Relaxed structures from a DFT study of interstitial Ta in Si3N4 (P31c)

They can include metastable forms and reference structures, such as a clean host or a free molecule. Learned potentials proposed many of the starting structures, and made any amorphous part.

A periodic cell (N48Si36Ta, charge +3, atomic moments summing to 1.5 μB), relaxed in r2SCAN:
85
Lattice="3.8763 -6.7139 5.6197 -7.7525 0 5.6197 -3.8763 -6.7139 -5.6197" pbc="T T T"
N -3.885 -6.711 -3.974
N -2.535 -8.871 -2.575
N -6.327 -6.722 -2.582
N -2.611 -4.62 -2.6
N -1.721 -11.14 -1.265
N -5.012 -9.341 -1.287
N -8.791 -6.383 -1.285
N -1.035 -6.372 -1.265
N -5.545 -4.403 -1.288
N -1.172 -2.603 -1.288
Si -3.541 -8.409 -1.16
N -3.868 -6.723 -1.172
Si -5.493 -6.131 -1.184
Si -2.576 -5.575 -1.155
Si -1.378 -10.008 -0.011
Si -6.158 -9.635 -0.026
Si -7.963 -7.229 -0.025
Si -0.227 -7.235 -0.01
Si -5.222 -3.28 0
Si -2.306 -2.885 -0.001
N -2.63 -8.836 0.221
N -6.329 -6.717 0.211
N -2.67 -4.573 0.225
N -1.123 -10.76 1.528
N -1.005 -7.083 1.529
N -5.05 -4.114 1.532
N -1.666 -2.319 1.53
Si 0.316 -11.719 1.648
N -5.669 -9.025 1.597
Si -10.368 -7.85 1.617
Si -2.556 -7.848 1.648
Si -5.492 -7.244 1.617
N -8.737 -7.112 1.596
N -3.871 -6.714 1.645
Si -3.568 -5.002 1.64
Si -1.642 -0.592 1.64
N -3.841 -11.216 2.468
N -0.043 -4.5 2.467
N -7.753 -4.433 2.469
Ta -7.758 -8.954 2.67
Si -4.075 -12.902 2.797
Si -2.275 -10.532 2.811
Si -5.123 -10.175 2.837
Si -0.232 -6.197 2.812
Si -8.014 -6.064 2.837
Si 1.501 -3.911 2.837
Si -6.176 -3.794 2.797
Si -1.385 -3.454 2.796
Si -9.128 -3.42 2.811
N -6.563 -11.189 3.046
N -2.696 -8.861 3.02
N -6.416 -6.804 3.045
N 1.425 -6.667 3.019
N -2.659 -4.594 3.038
N -6.527 -2.12 3.038
N -1.041 -6.426 4.333
N -5.586 -4.425 4.334
N -5.003 -9.35 4.355
N -3.889 -6.723 4.449
Si -2.564 -5.61 4.436
Si -7.455 -1.694 4.436
Si -6.459 -12.291 4.46
Si -3.541 -8.415 4.465
Si -5.513 -6.164 4.46
Si 2.235 -6.159 4.465
N -7.755 -8.954 5.069
N -0.002 -8.954 5.322
N -3.88 -2.24 5.434
Si -6.155 -9.619 5.609
Si -0.23 -7.27 5.62
Si -5.268 -3.284 5.593
N -6.545 -11.29 5.842
N -2.626 -8.834 5.844
N -6.338 -6.739 5.841
N 1.414 -6.741 5.845
N -2.655 -4.593 5.831
N -6.528 -2.124 5.831
N -5.631 -9.022 7.147
N -1.04 -7 7.15
Si -3.528 -5.055 7.238
N -4.983 -4.012 7.215
Si -2.549 -7.842 7.259
Si -5.52 -7.296 7.268
N -3.88 -6.723 7.265
N -3.878 -6.705 10.068

A periodic cell (N48Si36Ta, charge +1), relaxed in r2SCAN:
85
Lattice="3.8763 -6.7139 5.6197 -7.7525 0 5.6197 -3.8763 -6.7139 -5.6197" pbc="T T T"
N -3.876 -6.727 -3.977
N -2.583 -8.863 -2.578
N -6.322 -6.71 -2.59
N -2.633 -4.608 -2.593
N -5.034 -9.337 -1.286
N -8.783 -6.404 -1.285
N -5.543 -4.392 -1.289
N -1.183 -2.607 -1.289
N -1.739 -11.146 -1.244
Si -3.554 -8.413 -1.164
N -3.869 -6.718 -1.173
N -1.031 -6.356 -1.243
Si -5.489 -6.123 -1.188
Si -2.571 -5.578 -1.157
Si -1.363 -9.999 -0.009
Si -6.15 -9.652 0.019
Si -0.225 -7.254 -0.009
Si -7.953 -7.216 0.02
Si -5.224 -3.275 0.003
Si -2.309 -2.888 0.003
N -2.631 -8.831 0.219
N -6.318 -6.697 0.198
N -2.686 -4.572 0.223
N -1.135 -10.778 1.532
N -1.015 -7.062 1.532
N -5.049 -4.098 1.536
N -1.68 -2.325 1.535
Si 0.314 -11.735 1.644
N -5.532 -9.042 1.551
Si -10.313 -7.865 1.616
Si -2.568 -7.839 1.643
Si -5.531 -7.283 1.616
N -8.791 -6.984 1.551
N -3.888 -6.714 1.642
Si -3.578 -5.013 1.64
Si -1.627 -0.594 1.641
Ta -7.756 -8.957 2.4
N -3.853 -11.205 2.499
N -0.027 -4.495 2.498
N -7.756 -4.45 2.5
Si -4.078 -12.89 2.806
Si -2.286 -10.525 2.81
Si -5.17 -10.158 2.844
Si -0.221 -6.191 2.809
Si -8.006 -6.113 2.844
Si 1.539 -3.879 2.844
Si -6.185 -3.801 2.806
Si -1.374 -3.458 2.805
Si -9.128 -3.433 2.809
N -6.546 -11.236 3.042
N -2.675 -8.848 3.027
N -6.384 -6.764 3.041
N 1.425 -6.692 3.027
N -2.653 -4.604 3.029
N -6.541 -2.12 3.028
N -1.033 -6.434 4.332
N -5.571 -4.406 4.334
N -4.989 -9.363 4.376
N -3.885 -6.723 4.447
Si -2.559 -5.617 4.431
Si -7.465 -1.694 4.43
Si -6.448 -12.3 4.456
Si -3.546 -8.417 4.463
Si 2.234 -6.155 4.464
Si -5.511 -6.149 4.455
N -7.755 -8.955 5.15
N -0.002 -8.954 5.321
N -3.88 -2.241 5.522
Si -6.171 -9.613 5.611
Si -0.225 -7.271 5.623
Si -5.287 -3.28 5.639
N -6.548 -11.294 5.84
N -2.617 -8.82 5.842
N 1.42 -6.754 5.844
N -6.333 -6.739 5.839
N -2.641 -4.614 5.818
N -6.554 -2.124 5.817
N -5.61 -9.024 7.151
N -1.028 -7.01 7.155
Si -3.543 -5.001 7.236
N -5.067 -4.124 7.169
Si -2.554 -7.827 7.259
Si -5.506 -7.29 7.264
N -3.872 -6.709 7.261
N -3.882 -6.707 10.067

A periodic cell (N48Si36Ta, charge -1), relaxed in r2SCAN:
85
Lattice="3.8763 -6.7139 5.6197 -7.7525 0 5.6197 -3.8763 -6.7139 -5.6197" pbc="T T T"
N -3.893 -6.747 -3.984
N -2.68 -8.886 -2.576
N -6.287 -6.834 -2.59
N -2.618 -4.65 -2.595
N -5.37 -4.482 -1.356
N -1.715 -11.145 -1.259
N -5.044 -9.38 -1.268
N -1.014 -6.405 -1.267
N -1.155 -2.688 -1.273
Si -3.575 -8.46 -1.157
N -3.865 -6.774 -1.154
N -8.866 -6.51 -1.214
Si -5.504 -6.188 -1.217
Si -2.572 -5.627 -1.149
Si -1.379 -10.003 0.002
Si -6.187 -9.662 0
Si -8.009 -7.328 0.048
Si -0.218 -7.258 0.015
Si -2.346 -2.946 -0.004
Si -5.438 -3.277 0.059
N -2.654 -8.857 0.235
N -6.372 -6.692 0.234
N -2.637 -4.641 0.239
N -1.148 -10.827 1.515
N -5.567 -9.049 1.525
N -1.034 -7.011 1.525
N -1.671 -2.377 1.513
Si -2.56 -7.828 1.642
N -8.792 -7.094 1.582
N -3.889 -6.723 1.638
N -4.983 -4.066 1.611
Si -1.659 -0.647 1.595
Si 0.31 -11.766 1.652
Si -10.339 -7.876 1.66
Si -5.505 -7.302 1.656
Si -3.563 -5.016 1.651
N -7.754 -4.509 2.382
N -0.006 -4.498 2.49
N -3.836 -11.163 2.735
Si -5.258 -10.153 2.849
Si -7.977 -6.202 2.82
Si -0.239 -6.177 2.833
Si 1.552 -3.858 2.823
Si -6.173 -3.826 2.805
Si -9.113 -3.467 2.806
Si -1.363 -3.482 2.807
Si -2.217 -10.486 2.859
Si -3.989 -12.886 2.979
N -6.536 -11.309 3.044
N -2.594 -8.815 3.02
N -6.342 -6.731 3.039
N 1.4 -6.705 3.029
N -2.629 -4.642 3.045
N -6.582 -2.142 3.027
N -5.073 -9.336 4.378
N -1.012 -6.38 4.355
N -5.622 -4.432 4.361
Si -6.478 -12.325 4.452
N -3.886 -6.786 4.459
Si -5.484 -6.184 4.454
Si 2.171 -6.183 4.489
Si -2.578 -5.661 4.459
Si -7.471 -1.722 4.466
Si -3.418 -8.584 4.569
Ta -3.68 -11.17 5.141
N -7.788 -8.957 5.311
N -0.029 -9.049 5.325
N -3.881 -2.282 5.326
Si -6.223 -9.577 5.649
Si -5.257 -3.305 5.627
Si -0.424 -7.39 5.679
N -2.238 -8.283 5.829
N -6.323 -6.763 5.846
N 1.347 -6.821 5.835
N -2.69 -4.619 5.849
N -6.522 -2.135 5.844
N -6.48 -11.303 5.86
N -5.597 -9.028 7.18
N -5.054 -4.097 7.167
Si -5.508 -7.292 7.286
N -0.955 -6.908 7.319
N -3.897 -6.686 7.348
Si -3.589 -5.008 7.277
Si -2.484 -7.689 7.386
N -3.929 -6.732 10.109

A periodic cell (N48Si36Ta, charge -3), relaxed in r2SCAN:
85
Lattice="3.8763 -6.7139 5.6197 -7.7525 0 5.6197 -3.8763 -6.7139 -5.6197" pbc="T T T"
N -3.916 -6.764 -3.969
N -3.354 -8.925 -2.671
N -6.333 -6.721 -2.583
N -2.676 -4.571 -2.594
N -8.755 -6.435 -1.26
N -5.564 -4.385 -1.296
N -1.188 -2.634 -1.311
N -1.728 -11.156 -1.218
N -5.149 -9.33 -1.155
N -1.04 -6.31 -1.233
Si -5.526 -6.117 -1.175
Si -2.578 -5.564 -1.176
Si -3.7 -8.395 -1.095
N -3.903 -6.679 -1.12
Si -1.307 -9.989 -0.031
Si -0.218 -7.197 -0.03
Si -5.21 -3.3 0.005
Si -2.314 -2.889 -0.008
Si -6.228 -9.645 0.092
N -2.606 -8.806 0.186
N -6.325 -6.662 0.229
N -2.698 -4.56 0.209
Si -8.031 -7.173 0.283
N -9.297 -6.396 1.284
N -1.08 -10.78 1.511
N -0.98 -7.043 1.535
N -1.761 -2.322 1.518
Si 0.44 -11.846 1.568
N -5.493 -9.025 1.575
Si -2.536 -7.821 1.622
N -5.023 -4.099 1.551
Si -1.627 -0.601 1.643
Si -10.181 -7.934 1.734
Si -5.527 -7.247 1.653
N -3.85 -6.696 1.658
Si -3.511 -4.985 1.675
Ta -7.794 -8.943 2.389
N -3.826 -11.218 2.492
N -7.757 -4.586 2.51
N 0.118 -4.502 2.509
Si -8.105 -6.454 2.689
Si -4.086 -12.912 2.845
Si -2.238 -10.539 2.764
Si -5.159 -10.186 2.826
Si -0.165 -6.147 2.805
Si -6.221 -3.9 2.813
Si -9.084 -3.513 2.793
Si -1.113 -3.315 2.824
Si 1.702 -3.588 2.89
N -6.48 -11.336 2.996
N -2.641 -8.852 3.004
N -2.522 -4.575 3.007
N -6.566 -2.192 3.022
N 1.446 -6.761 3.051
N -6.265 -6.741 3.106
N -0.991 -6.426 4.333
N -5.529 -4.4 4.343
N -4.969 -9.355 4.352
Si -3.512 -8.411 4.441
Si -2.499 -5.574 4.404
Si -6.405 -12.341 4.462
N -3.817 -6.711 4.473
Si 2.248 -6.151 4.466
Si -5.457 -6.13 4.479
Si -7.463 -1.73 4.453
N -7.739 -8.881 5.138
N -0.014 -8.96 5.283
N -3.913 -2.221 5.542
Si -6.186 -9.565 5.574
Si -0.217 -7.281 5.62
N -6.666 -11.191 5.699
Si -5.297 -3.281 5.661
N -2.608 -8.848 5.835
N 1.41 -6.758 5.843
N -2.616 -4.629 5.832
N -6.594 -2.178 5.831
N -6.3 -6.738 5.857
N -5.57 -9.063 7.131
N -5.022 -4.211 7.112
N -1.017 -7.05 7.166
Si -3.531 -5.068 7.22
Si -2.542 -7.884 7.275
Si -5.493 -7.329 7.279
N -3.853 -6.767 7.269
N -3.867 -6.731 10.063

A periodic cell (N48Si36Ta, charge +5), relaxed in r2SCAN:
85
Lattice="3.8763 -6.7139 5.6197 -7.7525 0 5.6197 -3.8763 -6.7139 -5.6197" pbc="T T T"
N -3.852 -6.742 -3.979
N -2.412 -8.883 -2.556
N -6.316 -6.718 -2.602
N -2.569 -4.664 -2.612
N -1.622 -11.107 -1.307
N -4.976 -9.359 -1.302
N -1.042 -6.478 -1.305
N -8.791 -6.365 -1.3
N -5.542 -4.415 -1.293
N -1.162 -2.615 -1.292
Si -3.526 -8.423 -1.152
N -3.862 -6.747 -1.181
Si -5.488 -6.141 -1.197
Si -2.578 -5.606 -1.162
Si -6.193 -9.633 -0.096
Si -7.945 -7.285 -0.096
Si -1.406 -10.041 0.037
Si -0.226 -7.206 0.033
Si -5.222 -3.285 -0.012
Si -2.301 -2.903 -0.012
N -2.627 -8.854 0.233
N -6.334 -6.73 0.191
N -2.647 -4.602 0.212
N -1.117 -10.791 1.543
N -1.018 -7.084 1.542
N -5.044 -4.129 1.514
N -1.657 -2.324 1.513
N -5.804 -9.032 1.597
Si -10.343 -7.885 1.588
N -8.662 -7.252 1.596
Si -5.515 -7.259 1.589
N -3.896 -6.735 1.642
Si -3.566 -5.017 1.626
Si -1.629 -0.601 1.625
Si 0.331 -11.748 1.657
Si -2.573 -7.856 1.658
N -3.854 -11.23 2.449
N -0.03 -4.492 2.448
N -7.74 -4.463 2.451
Si -4.072 -12.924 2.777
Si -2.284 -10.557 2.82
Si -5.103 -10.166 2.801
Si -0.232 -6.189 2.818
Si -8.027 -6.081 2.802
Si 1.515 -3.939 2.801
Si -6.162 -3.803 2.777
Si -1.388 -3.455 2.777
Si -9.104 -3.435 2.819
Ta -7.752 -8.977 3.009
N -2.745 -8.889 3.007
N 1.443 -6.623 3.005
N -2.643 -4.615 3.018
N -6.536 -2.134 3.016
N -6.615 -11.095 3.061
N -6.467 -6.913 3.064
N -5.078 -9.302 4.314
N -1.036 -6.436 4.326
N -5.604 -4.456 4.318
N -3.896 -6.726 4.439
Si -2.558 -5.621 4.422
Si -7.448 -1.705 4.421
Si -6.453 -12.292 4.467
Si -3.552 -8.408 4.458
Si -5.516 -6.18 4.468
Si 2.263 -6.163 4.456
N -7.752 -8.965 5.098
N -3.872 -2.252 5.183
N 0.005 -8.964 5.314
Si -5.229 -3.263 5.521
Si -0.216 -7.277 5.607
Si -6.114 -9.646 5.654
N -2.647 -8.852 5.829
N 1.428 -6.725 5.829
N -2.645 -4.591 5.809
N -6.513 -2.144 5.808
N -6.531 -11.297 5.852
N -6.34 -6.745 5.852
N -1.038 -7.012 7.133
N -5.608 -9.023 7.161
Si -2.546 -7.847 7.244
Si -3.512 -5.041 7.206
N -4.903 -3.901 7.216
Si -5.503 -7.29 7.276
N -3.871 -6.704 7.261
N -3.861 -6.707 10.058

A periodic cell (N48Si36Ta, charge -2, atomic moments summing to 0.6 μB), relaxed in r2SCAN:
85
Lattice="3.8763 -6.7139 5.6197 -7.7525 0 5.6197 -3.8763 -6.7139 -5.6197" pbc="T T T"
N -3.923 -6.769 -3.958
N -2.675 -8.89 -2.581
N -6.311 -6.823 -2.571
N -2.603 -4.683 -2.621
N -5.241 -4.492 -1.385
N -1.724 -11.15 -1.254
N -5.036 -9.387 -1.273
N -1.008 -6.422 -1.269
N -1.149 -2.715 -1.274
Si -3.56 -8.469 -1.153
N -8.872 -6.469 -1.187
Si -5.502 -6.168 -1.208
Si -2.574 -5.641 -1.159
N -3.866 -6.792 -1.144
Si -1.33 -10.021 0.022
Si -6.19 -9.654 -0.012
Si -8.006 -7.315 0.049
Si -0.196 -7.29 0.007
Si -5.418 -3.275 0.043
Si -2.339 -2.952 -0.006
N -2.62 -8.857 0.221
N -6.37 -6.692 0.244
N -2.63 -4.647 0.231
N -5.569 -9.047 1.504
N -1.02 -7 1.512
N -1.684 -2.382 1.52
N -1.21 -10.821 1.561
Si -2.543 -7.823 1.621
N -8.796 -7.087 1.581
N -3.884 -6.724 1.633
Si -3.55 -5.022 1.648
N -4.958 -4.063 1.615
Si -1.685 -0.652 1.612
Si 0.224 -11.774 1.678
Si -10.349 -7.872 1.659
Si -5.499 -7.305 1.655
N -7.731 -4.507 2.403
N 0.004 -4.496 2.477
N -3.845 -11.14 2.743
Si -5.275 -10.14 2.834
Si -7.974 -6.198 2.823
Si -0.233 -6.176 2.825
Si 1.561 -3.86 2.829
Si -6.154 -3.825 2.802
Si -9.11 -3.487 2.796
Si -1.353 -3.486 2.805
Si -2.232 -10.452 2.925
Si -4.006 -12.854 2.993
N -6.533 -11.327 3.04
N -2.577 -8.772 3.011
N -6.334 -6.726 3.037
N 1.399 -6.707 3.031
N -2.618 -4.643 3.041
N -6.564 -2.141 3.025
N -5.114 -9.257 4.296
N -1.003 -6.366 4.351
N -5.605 -4.431 4.359
Si -6.523 -12.339 4.467
N -3.876 -6.776 4.466
Si -5.474 -6.189 4.459
Si 2.164 -6.188 4.495
Si -2.572 -5.657 4.456
Si -7.473 -1.743 4.457
Si -3.407 -8.586 4.567
Ta -3.743 -11.075 5.149
N -7.734 -8.979 5.34
N -0.009 -9.041 5.322
N -3.886 -2.271 5.315
Si -5.253 -3.304 5.626
Si -6.137 -9.696 5.651
Si -0.437 -7.389 5.684
N -6.756 -11.343 5.827
N -2.193 -8.247 5.82
N 1.34 -6.814 5.846
N -2.691 -4.611 5.843
N -6.523 -2.138 5.843
N -6.318 -6.746 5.852
N -5.613 -9.036 7.202
N -5.046 -4.093 7.167
Si -5.515 -7.307 7.283
N -0.957 -6.889 7.336
N -3.9 -6.695 7.338
Si -3.586 -5.015 7.273
Si -2.477 -7.688 7.38
N -3.949 -6.77 10.09

A periodic cell (N48Si36Ta, atomic moments summing to 0.6 μB), relaxed in r2SCAN:
85
Lattice="3.8763 -6.7139 5.6197 -7.7525 0 5.6197 -3.8763 -6.7139 -5.6197" pbc="T T T"
N -3.896 -6.727 -3.978
N -2.603 -8.855 -2.586
N -6.327 -6.707 -2.594
N -2.659 -4.602 -2.587
N -5.044 -9.328 -1.281
N -8.786 -6.397 -1.301
N -5.554 -4.397 -1.289
N -1.198 -2.615 -1.302
N -1.74 -11.152 -1.24
Si -3.556 -8.411 -1.162
N -3.867 -6.717 -1.178
N -1.021 -6.356 -1.227
Si -5.49 -6.127 -1.187
Si -2.557 -5.582 -1.164
Si -1.366 -10.005 -0.005
Si -6.169 -9.63 0.032
Si -0.206 -7.255 -0.015
Si -7.962 -7.192 0.021
Si -5.223 -3.285 0.008
Si -2.312 -2.897 -0.005
N -2.635 -8.84 0.22
N -6.315 -6.699 0.197
N -2.684 -4.577 0.221
N -1.148 -10.788 1.534
N -0.996 -7.069 1.534
N -8.867 -6.918 1.484
N -5.037 -4.092 1.54
N -1.692 -2.329 1.535
Si 0.308 -11.742 1.648
N -5.576 -9.022 1.576
Si -10.326 -7.864 1.591
Si -2.556 -7.836 1.637
N -3.865 -6.722 1.624
Si -3.576 -5.021 1.64
Si -1.636 -0.598 1.639
Si -5.537 -7.258 1.651
Ta -7.886 -8.897 2.364
N -3.866 -11.199 2.491
N -7.769 -4.514 2.523
N -0.019 -4.488 2.511
Si -4.083 -12.888 2.797
Si -2.295 -10.525 2.811
Si -5.19 -10.156 2.84
Si -0.209 -6.188 2.806
Si -6.194 -3.87 2.827
Si 1.562 -3.875 2.835
Si -9.115 -3.474 2.803
Si -1.372 -3.457 2.81
Si -7.928 -6.258 2.851
N -6.559 -11.238 3.042
N -2.674 -8.846 3.024
N 1.431 -6.705 3.022
N -6.178 -6.48 3.022
N -2.643 -4.609 3.031
N -6.56 -2.159 3.014
N -1.01 -6.426 4.335
N -5.001 -9.353 4.368
Si -2.529 -5.607 4.443
N -5.534 -4.342 4.385
Si -7.478 -1.713 4.409
Si -6.455 -12.306 4.452
Si -3.546 -8.41 4.46
N -3.84 -6.711 4.485
Si 2.234 -6.161 4.458
Si -5.442 -6.067 4.494
N -7.762 -8.962 5.173
N -0.005 -8.961 5.312
N -3.894 -2.219 5.529
Si -6.176 -9.613 5.612
Si -0.222 -7.282 5.619
Si -5.302 -3.243 5.694
N -6.563 -11.295 5.834
N -2.617 -8.835 5.834
N -6.306 -6.757 5.823
N 1.418 -6.76 5.84
N -2.626 -4.601 5.83
N -6.606 -2.134 5.813
N -5.598 -9.041 7.15
N -5.114 -4.24 7.131
N -1.025 -7.025 7.152
Si -3.554 -5.015 7.231
Si -2.551 -7.858 7.261
Si -5.493 -7.305 7.26
N -3.856 -6.729 7.271
N -3.885 -6.717 10.059

A periodic cell (N48Si36Ta, charge +2, atomic moments summing to 0.7 μB), relaxed in r2SCAN:
85
Lattice="3.8763 -6.7139 5.6197 -7.7525 0 5.6197 -3.8763 -6.7139 -5.6197" pbc="T T T"
N -3.884 -6.714 -3.975
N -2.577 -8.874 -2.586
N -6.326 -6.714 -2.586
N -2.626 -4.611 -2.594
N -1.729 -11.136 -1.265
N -5.033 -9.332 -1.281
N -8.787 -6.393 -1.288
N -5.546 -4.399 -1.287
N -1.174 -2.603 -1.289
Si -3.55 -8.411 -1.164
N -3.87 -6.719 -1.171
N -1.032 -6.361 -1.248
Si -5.494 -6.128 -1.184
Si -2.572 -5.575 -1.154
Si -1.367 -9.999 -0.016
Si -6.149 -9.649 0.016
Si -0.222 -7.253 -0.015
Si -7.968 -7.213 -0.004
Si -5.222 -3.276 0
Si -2.306 -2.884 -0.001
N -2.631 -8.834 0.217
N -6.324 -6.715 0.21
N -2.675 -4.568 0.225
N -1.131 -10.769 1.525
N -1.003 -7.08 1.528
N -5.05 -4.109 1.532
N -1.677 -2.319 1.534
Si 0.315 -11.723 1.646
N -5.581 -9.023 1.577
Si -10.353 -7.855 1.618
Si -2.552 -7.846 1.643
Si -5.481 -7.249 1.62
N -8.768 -7.055 1.576
N -3.86 -6.707 1.639
Si -3.568 -4.999 1.64
Si -1.638 -0.59 1.639
N -3.845 -11.208 2.482
Ta -7.743 -8.992 2.474
N -7.757 -4.453 2.489
N -0.057 -4.503 2.485
Si -4.076 -12.893 2.797
Si -2.279 -10.528 2.809
Si -5.14 -10.162 2.849
Si -0.23 -6.201 2.809
Si -8.008 -6.107 2.846
Si 1.491 -3.903 2.834
Si -6.184 -3.801 2.798
Si -9.126 -3.43 2.81
Si -1.391 -3.45 2.807
N -6.548 -11.211 3.045
N -2.681 -8.854 3.024
N -6.386 -6.78 3.034
N 1.426 -6.674 3.019
N -2.667 -4.59 3.041
N -6.533 -2.122 3.032
N -1.039 -6.433 4.33
N -5.574 -4.415 4.331
N -4.989 -9.358 4.373
N -3.884 -6.724 4.445
Si -2.562 -5.612 4.435
Si -7.458 -1.693 4.432
Si -6.455 -12.291 4.458
Si -3.539 -8.416 4.465
Si -5.508 -6.16 4.454
Si 2.235 -6.152 4.461
N -7.752 -8.957 5.11
N 0 -8.953 5.319
N -3.884 -2.244 5.545
Si -6.165 -9.611 5.611
Si -0.229 -7.27 5.62
Si -5.291 -3.295 5.621
N -6.543 -11.29 5.842
N -2.618 -8.825 5.844
N -6.332 -6.741 5.836
N 1.417 -6.743 5.841
N -2.646 -4.606 5.827
N -6.541 -2.124 5.825
N -5.617 -9.022 7.152
N -1.032 -7.005 7.152
Si -3.541 -5.014 7.24
N -5.055 -4.09 7.189
Si -2.552 -7.832 7.26
Si -5.508 -7.291 7.263
N -3.873 -6.71 7.265
N -3.88 -6.704 10.067

A periodic cell (N48Si36Ta, charge +4, atomic moments summing to 0.8 μB), relaxed in r2SCAN:
85
Lattice="3.8763 -6.7139 5.6197 -7.7525 0 5.6197 -3.8763 -6.7139 -5.6197" pbc="T T T"
N -3.862 -6.72 -3.975
N -2.487 -8.874 -2.56
N -6.32 -6.699 -2.594
N -2.605 -4.627 -2.595
N -1.627 -11.087 -1.317
N -5 -9.344 -1.287
N -8.789 -6.365 -1.285
N -1.04 -6.401 -1.271
N -5.547 -4.4 -1.285
N -1.169 -2.605 -1.284
Si -3.541 -8.409 -1.152
N -3.866 -6.727 -1.171
Si -5.491 -6.127 -1.185
Si -2.577 -5.581 -1.151
Si -6.191 -9.627 -0.061
Si -7.952 -7.266 -0.064
Si -1.39 -10.006 0.025
Si -0.228 -7.212 0.012
Si -5.22 -3.273 -0.002
Si -2.305 -2.888 -0.001
N -2.638 -8.842 0.233
N -6.333 -6.725 0.202
N -2.666 -4.579 0.228
N -1.129 -10.776 1.536
N -1.014 -7.082 1.539
N -5.053 -4.117 1.525
N -1.668 -2.307 1.526
N -5.784 -9.02 1.611
Si -10.352 -7.865 1.606
N -8.678 -7.216 1.609
Si -5.515 -7.245 1.614
N -3.891 -6.724 1.649
Si -3.577 -5.006 1.638
Si -1.634 -0.58 1.633
Si 0.322 -11.725 1.66
Si -2.569 -7.846 1.657
N -3.857 -11.209 2.459
N -7.755 -4.455 2.46
N -0.059 -4.492 2.457
Si -4.076 -12.9 2.792
Si -2.286 -10.538 2.82
Si -5.121 -10.156 2.834
Si -0.241 -6.19 2.817
Si -8.012 -6.085 2.832
Si 1.478 -3.923 2.801
Si -6.179 -3.802 2.788
Si -9.118 -3.428 2.821
Si -1.404 -3.441 2.793
Ta -7.804 -9.057 2.892
N -2.718 -8.867 3.018
N 1.435 -6.617 3.01
N -2.664 -4.596 3.035
N -6.537 -2.129 3.031
N -6.597 -11.134 3.066
N -6.437 -6.854 3.066
N -1.041 -6.422 4.333
N -5.6 -4.441 4.328
N -5.02 -9.333 4.355
Si -2.567 -5.61 4.432
Si -7.454 -1.696 4.432
Si -6.449 -12.285 4.475
Si -3.542 -8.409 4.471
N -3.893 -6.721 4.452
Si -5.516 -6.171 4.466
Si 2.26 -6.146 4.456
N -7.75 -8.955 5.098
N 0.003 -8.946 5.324
N -3.88 -2.245 5.252
Si -5.246 -3.264 5.542
Si -6.129 -9.624 5.641
Si -0.223 -7.261 5.617
N -2.627 -8.831 5.844
N 1.423 -6.707 5.834
N -2.653 -4.587 5.824
N -6.521 -2.13 5.823
N -6.539 -11.285 5.855
N -6.339 -6.738 5.852
N -1.039 -6.996 7.147
N -5.62 -9.015 7.167
Si -3.517 -5.049 7.222
N -4.947 -3.951 7.209
Si -2.544 -7.842 7.26
Si -5.511 -7.288 7.275
N -3.874 -6.711 7.27
N -3.865 -6.699 10.066

A periodic cell (N48Si36Ta, charge -5), relaxed in r2SCAN:
85
Lattice="3.8763 -6.7139 5.6197 -7.7525 0 5.6197 -3.8763 -6.7139 -5.6197" pbc="T T T"
N -4.003 -6.694 -3.993
N -3.309 -8.839 -2.634
N -6.446 -6.602 -2.619
N -2.699 -4.606 -2.609
N -5.59 -4.341 -1.328
N -1.205 -2.673 -1.328
N -1.725 -11.156 -1.221
N -5.163 -9.325 -1.154
N -8.728 -6.522 -1.154
N -1.048 -6.363 -1.223
Si -5.585 -6.062 -1.223
Si -2.58 -5.581 -1.181
Si -3.75 -8.357 -1.075
N -3.953 -6.641 -1.135
Si -1.375 -9.976 -0.033
Si -0.2 -7.254 -0.034
Si -5.207 -3.28 -0.019
Si -2.314 -2.871 -0.018
Si -6.177 -9.657 0.204
N -2.616 -8.763 0.172
Si -7.937 -7.236 0.204
N -6.334 -6.573 0.215
N -2.654 -4.541 0.189
N -1.19 -10.752 1.525
N -5.277 -8.835 1.476
N -0.964 -7.026 1.524
N -9.103 -6.862 1.47
N -4.972 -4.051 1.519
N -1.766 -2.282 1.521
Si 0.254 -11.745 1.624
Si -10.44 -7.92 1.645
Si -2.543 -7.782 1.624
Si -5.51 -7.146 1.645
N -3.794 -6.621 1.626
Si -3.477 -4.944 1.654
Si -1.738 -0.542 1.655
Ta -7.758 -8.954 2.257
N -3.971 -11.087 2.495
N -7.801 -4.613 2.494
N 0.136 -4.451 2.495
Si -4.337 -12.758 2.838
Si -2.388 -10.495 2.772
Si -5.553 -10.096 2.83
Si -7.87 -6.479 2.826
Si -0.142 -6.118 2.772
Si -6.172 -4.092 2.836
Si 1.786 -3.579 2.828
Si -9.105 -3.536 2.771
Si -1.128 -3.298 2.839
N -6.202 -11.876 2.986
N -2.64 -8.793 3.011
N 1.457 -6.749 3.011
N -6.001 -6.153 2.984
N -2.496 -4.55 3
N -6.574 -2.283 2.997
N -0.964 -6.42 4.293
N -4.986 -9.346 4.398
Si -3.544 -8.409 4.439
Si 2.241 -6.159 4.44
Si -2.458 -5.566 4.395
Si -7.47 -1.807 4.395
Si -6.398 -12.499 4.546
N -3.775 -6.69 4.484
Si -5.363 -6.007 4.543
N -5.496 -4.299 4.46
N -0.002 -8.954 5.236
N -7.754 -8.955 5.269
N -3.88 -2.24 5.545
Si -6.183 -9.633 5.587
Si -0.237 -7.284 5.603
N -6.614 -11.314 5.792
N -2.606 -8.863 5.809
N -6.282 -6.785 5.79
N 1.379 -6.743 5.81
N -2.524 -4.662 5.832
Si -5.278 -3.257 5.822
N -6.654 -2.202 5.832
N -5.605 -9.083 7.144
N -1.021 -7.106 7.141
N -5.02 -4.453 7.087
Si -5.466 -7.336 7.243
N -3.836 -6.832 7.246
Si -2.545 -7.947 7.273
Si -3.433 -5.078 7.265
N -3.908 -6.818 10.104
